Relaxed structures: HfPt4Se10

One point defect at a time was put into HfPt4Se10: Se vacancy (site 3 of 5); Pt vacancy (site 1 of 2); H interstitial. The perfect cell has 45 atoms. Its lattice was held, and the atoms relaxed.

HfPt4Se10 (P-3m1), relaxed in r2SCAN+D3(BJ):
{"group": "P-3m1", "cell": {"a": 3.727, "c": 27.395}, "sites": [["Hf", "1b", 0, 0, 0.5], ["Pt", "2c", 0, 0, 0.0955], ["Pt", "2c", 0, 0, 0.2869], ["Se", "2d", "1/3", "2/3", 0.1429], ["Se", "2d", "1/3", "2/3", 0.3345], ["Se", "2d", "1/3", "2/3", 0.5573], ["Se", "2d", "1/3", "2/3", 0.7602], ["Se", "2d", "1/3", "2/3", 0.9518]]}

HfPt4Se10 (P-3m1), relaxed in rVV10:
{"group": "P-3m1", "cell": {"a": 3.81, "c": 27.169}, "sites": [["Hf", "1b", 0, 0, 0.5], ["Pt", "2c", 0, 0, 0.0956], ["Pt", "2c", 0, 0, 0.2871], ["Se", "2d", "1/3", "2/3", 0.0469], ["Se", "2d", "1/3", "2/3", 0.2387], ["Se", "2d", "1/3", "2/3", 0.4416], ["Se", "2d", "1/3", "2/3", 0.664], ["Se", "2d", "1/3", "2/3", 0.8556]]}

A neutral Se vacancy (site 3 of 5) in HfPt4Se10 (P-3m1), 45-atom cell, relaxed in r2SCAN+D3(BJ):
{"group": "P31m", "cell": {"a": 6.455, "c": 27.395}, "sites": [["Hf", "3c", 0, 0.6666, 0.501], ["Pt", "3c", 0, 0.6658, 0.7173], ["Pt", "3c", 0, 0.666, 0.0918], ["Pt", "3c", 0, 0.6666, 0.2851], ["Pt", "3c", 0, 0.6703, 0.906], ["Se", "1a", 0, 0, 0.0432], ["Se", "1a", 0, 0, 0.2378], ["Se", "1a", 0, 0, 0.4435], ["Se", "1a", 0, 0, 0.6702], ["Se", "2b", "1/3", "2/3", 0.0448], ["Se", "2b", "1/3", "2/3", 0.238], ["Se", "2b", "1/3", "2/3", 0.4435], ["Se", "2b", "1/3", "2/3", 0.6695], ["Se", "2b", "1/3", "2/3", 0.8585], ["Se", "3c", 0, 0.3243, 0.951], ["Se", "3c", 0, 0.3307, 0.7647], ["Se", "3c", 0, 0.3329, 0.1391], ["Se", "3c", 0, 0.3333, 0.5582], ["Se", "3c", 0, 0.3334, 0.3328]]}

A neutral Se vacancy (site 3 of 5) in HfPt4Se10 (P-3m1), 45-atom cell, relaxed in rVV10:
{"group": "P31m", "cell": {"a": 6.599, "c": 27.169}, "sites": [["Hf", "3c", 0, 0.3334, 0.4993], ["Pt", "3c", 0, 0.3295, 0.0949], ["Pt", "3c", 0, 0.3335, 0.7139], ["Pt", "3c", 0, 0.3343, 0.9064], ["Pt", "3c", 0, 0.3345, 0.2846], ["Se", "1a", 0, 0, 0.3328], ["Se", "1a", 0, 0, 0.5579], ["Se", "1a", 0, 0, 0.7626], ["Se", "1a", 0, 0, 0.9567], ["Se", "2b", "1/3", "2/3", 0.1436], ["Se", "2b", "1/3", "2/3", 0.3336], ["Se", "2b", "1/3", "2/3", 0.5578], ["Se", "2b", "1/3", "2/3", 0.7623], ["Se", "2b", "1/3", "2/3", 0.9549], ["Se", "3c", 0, 0.6666, 0.6649], ["Se", "3c", 0, 0.6668, 0.4411], ["Se", "3c", 0, 0.6677, 0.8577], ["Se", "3c", 0, 0.669, 0.2357], ["Se", "3c", 0, 0.678, 0.0485]]}

A neutral Pt vacancy (site 1 of 2) in HfPt4Se10 (P-3m1), 45-atom cell, relaxed in r2SCAN+D3(BJ):
44
Lattice="-5.59 3.2274 0 -5.59 -3.2274 0 0 0 27.3953" pbc="T T T"
Se -5.601 0.851 1.326
Se -9.335 0.87 1.363
Se -1.867 0.87 1.363
Pt -7.465 -0.203 2.641
Pt -3.737 -0.203 2.641
Pt -5.601 3.013 2.638
Se -5.601 -1.292 3.948
Se -7.475 1.946 3.952
Se -3.727 1.946 3.952
Se -5.601 0.864 6.267
Se -9.534 0.906 6.872
Se -1.668 0.907 6.872
Pt -7.368 0.098 7.8
Pt -3.834 0.098 7.8
Se -9.544 -0.677 8.768
Se -1.658 -0.677 8.768
Se -5.601 -0.576 9.348
Se -7.451 -1.919 12.111
Se -3.72 -1.919 12.11
Se -5.586 1.309 12.142
Hf -5.587 -2.997 13.685
Hf -7.447 0.233 13.695
Hf -3.726 0.233 13.695
Se -5.586 -0.857 15.26
Se -9.309 -0.847 15.259
Se -1.863 -0.847 15.259
Se -7.458 -2.148 18.249
Se -3.731 -2.148 18.249
Se -5.594 1.079 18.248
Pt -7.458 0.001 19.552
Pt -3.731 0.001 19.552
Pt -0.005 0 19.552
Se -5.595 -1.079 20.842
Se -1.868 -1.079 20.843
Se -3.731 2.149 20.843
Se -9.326 0.966 23.51
Se -5.599 0.963 23.506
Se -1.871 0.966 23.51
Pt -7.462 -0.113 24.806
Pt -3.735 -0.113 24.806
Pt -5.599 3.114 24.804
Se -5.599 -1.193 26.1
Se -7.462 2.036 26.103
Se -3.736 2.036 26.103

A neutral Pt vacancy (site 1 of 2) in HfPt4Se10 (P-3m1), 45-atom cell, relaxed in rVV10:
44
Lattice="-5.7148 3.2994 0 -5.7148 -3.2994 0 0 0 27.1692" pbc="T T T"
Se -9.548 0.947 1.331
Se -5.725 0.921 1.284
Se -1.903 0.947 1.331
Pt -7.633 -0.143 2.631
Pt -3.818 -0.143 2.631
Pt -5.726 3.137 2.635
Se -5.725 -1.24 3.989
Se -7.643 2.051 3.974
Se -3.808 2.051 3.974
Se -5.727 0.828 6.217
Se -9.738 0.857 6.765
Se -1.715 0.857 6.766
Pt -7.547 -0.004 7.743
Pt -3.907 -0.004 7.743
Se -9.754 -0.822 8.751
Se -1.7 -0.823 8.752
Se -5.726 -0.743 9.289
Se -7.623 -1.989 11.969
Se -3.804 -1.989 11.968
Se -5.713 1.308 11.999
Hf -5.714 -3.086 13.552
Hf -7.616 0.216 13.569
Hf -3.812 0.216 13.569
Se -9.521 -0.892 15.15
Se -1.906 -0.892 15.149
Se -5.713 -0.905 15.151
Se -7.623 -2.179 18.051
Se -3.813 -2.179 18.051
Se -5.718 1.121 18.05
Pt -5.718 -3.283 19.381
Pt -7.623 0.018 19.381
Pt -3.813 0.018 19.381
Se -9.528 -1.085 20.698
Se -5.718 -1.084 20.699
Se -1.908 -1.085 20.698
Se -9.534 1.025 23.279
Se -5.722 1.022 23.272
Se -1.91 1.025 23.279
Pt -7.628 -0.077 24.601
Pt -3.816 -0.077 24.601
Pt -5.722 3.22 24.601
Se -5.722 -1.177 25.929
Se -7.627 2.119 25.927
Se -3.817 2.119 25.927

A neutral H interstitial in HfPt4Se10 (P-3m1), 45-atom cell, relaxed in r2SCAN+D3(BJ):
46
Lattice="-5.59 3.2274 0 -5.59 -3.2274 0 0 0 27.3953" pbc="T T T"
Se -9.323 0.984 1.298
Se -5.59 0.98 1.281
Se -1.857 0.984 1.298
Pt -7.456 -0.085 2.587
Pt -3.724 -0.085 2.587
Pt -5.59 3.126 2.591
Se -5.59 -1.147 3.899
Se -7.455 2.063 3.879
Se -3.725 2.063 3.879
Se -5.59 0.8 6.269
Se -9.354 0.912 6.438
Se -1.826 0.912 6.438
Pt -5.59 2.965 7.648
Pt -7.454 -0.116 7.688
Pt -3.726 -0.116 7.688
H -5.59 -2.261 8.877
Se -7.466 2.021 8.988
Se -3.714 2.021 8.988
Se -5.59 -0.677 9.261
Se -7.453 -2.054 12.149
Se -3.727 -2.054 12.149
Se -5.59 1.184 12.175
Hf -5.59 -3.123 13.728
Hf -7.452 0.104 13.724
Hf -3.728 0.104 13.724
Se -9.312 -0.977 15.295
Se -5.59 -0.978 15.296
Se -1.868 -0.977 15.295
Se -7.453 -2.132 18.258
Se -3.727 -2.132 18.258
Se -5.59 1.096 18.258
Pt -5.59 -3.209 19.562
Pt -7.453 0.019 19.561
Pt -3.727 0.019 19.561
Se -9.317 -1.059 20.851
Se -5.59 -1.058 20.852
Se -1.863 -1.059 20.851
Se -9.318 1.045 23.495
Se -5.59 1.046 23.494
Se -1.862 1.045 23.495
Pt -7.454 -0.031 24.792
Pt -3.726 -0.031 24.792
Pt -5.59 3.194 24.793
Se -5.59 -1.105 26.091
Se -7.453 2.118 26.087
Se -3.727 2.118 26.087

A neutral H interstitial in HfPt4Se10 (P-3m1), 45-atom cell, relaxed in rVV10:
46
Lattice="-5.7148 3.2994 0 -5.7148 -3.2994 0 0 0 27.1692" pbc="T T T"
Se -9.533 1.019 1.227
Se -5.715 1.007 1.207
Se -1.896 1.019 1.227
Pt -7.624 -0.073 2.541
Pt -3.806 -0.073 2.541
Pt -5.715 3.207 2.544
Se -5.715 -1.156 3.883
Se -7.62 2.123 3.862
Se -3.809 2.123 3.862
Se -5.715 0.835 6.228
Se -9.561 0.954 6.396
Se -1.869 0.954 6.396
Pt -5.715 3.055 7.637
Pt -7.623 -0.098 7.676
Pt -3.807 -0.098 7.676
H -5.715 -2.287 8.879
Se -7.629 2.088 9.003
Se -3.8 2.088 9.003
Se -5.715 -0.684 9.271
Se -7.62 -2.115 12.036
Se -3.81 -2.115 12.036
Se -5.715 1.199 12.074
Hf -5.715 -3.207 13.631
Hf -7.619 0.089 13.63
Hf -3.81 0.089 13.63
Se -9.519 -1.013 15.215
Se -5.715 -1.015 15.216
Se -1.91 -1.013 15.215
Se -7.619 -2.196 18.054
Se -3.81 -2.196 18.054
Se -5.715 1.104 18.054
Pt -5.715 -3.298 19.381
Pt -7.62 0.003 19.38
Pt -3.809 0.003 19.38
Se -9.525 -1.099 20.696
Se -5.715 -1.098 20.697
Se -1.905 -1.099 20.696
Se -9.527 1.064 23.231
Se -5.715 1.064 23.229
Se -1.903 1.064 23.231
Pt -7.621 -0.035 24.552
Pt -3.809 -0.035 24.552
Pt -5.715 3.26 24.554
Se -5.715 -1.131 25.88
Se -7.619 2.162 25.874
Se -3.81 2.162 25.874
